Relaxed structures: InAlSe3

A uniaxial stress strained InAlSe3 along [100]. Positive strain is tensile. Indices refer to the conventional cell of the ordered crystal (C2/m). The atoms and the rest of the lattice relaxed, so that the only stress is the imposed one.

InAlSe3 (C2/m), +1.5% uniaxial strain along [100], relaxed in PBEsol (VASP):
{"group": "C2/m", "cell": {"a": 16.579, "b": 3.912, "c": 7.614, "beta": 102.94}, "sites": [["Al", "4i", 0.17, 0.5, 0.3206], ["In", "4i", 0.0861, 0, 0.8178], ["Se", "4i", 0.0132, 0.5, 0.2715], ["Se", "4i", 0.1721, 0, 0.5555], ["Se", "4i", 0.1913, 0, 0.1228]]}

InAlSe3 (C2/m), +3% uniaxial strain along [100], relaxed in PBEsol (VASP):
{"group": "C2/m", "cell": {"a": 16.824, "b": 3.895, "c": 7.577, "beta": 103.11}, "sites": [["Al", "4i", 0.1697, 0.5, 0.3199], ["In", "4i", 0.0847, 0, 0.8141], ["Se", "4i", 0.0143, 0.5, 0.272], ["Se", "4i", 0.1732, 0, 0.5567], ["Se", "4i", 0.1897, 0, 0.1199]]}

InAlSe3 (C2/m), +4.5% uniaxial strain along [100], relaxed in PBEsol (VASP):
{"group": "C2/m", "cell": {"a": 17.069, "b": 3.878, "c": 7.54, "beta": 103.31}, "sites": [["Al", "4i", 0.1694, 0.5, 0.3192], ["In", "4i", 0.0834, 0, 0.8101], ["Se", "4i", 0.0152, 0.5, 0.2727], ["Se", "4i", 0.1741, 0, 0.5576], ["Se", "4i", 0.1882, 0, 0.1169]]}

InAlSe3 (C2/m), +4.5% uniaxial strain along [100], other dimensions held, relaxed in PBEsol (VASP):
{"group": "C2/m", "cell": {"a": 17.069, "b": 3.931, "c": 7.672, "beta": 103.37}, "sites": [["Al", "4i", 0.1687, 0.5, 0.3203], ["In", "4i", 0.0846, 0, 0.8101], ["Se", "4i", 0.0134, 0.5, 0.2721], ["Se", "4i", 0.1745, 0, 0.5573], ["Se", "4i", 0.1862, 0, 0.1201]]}
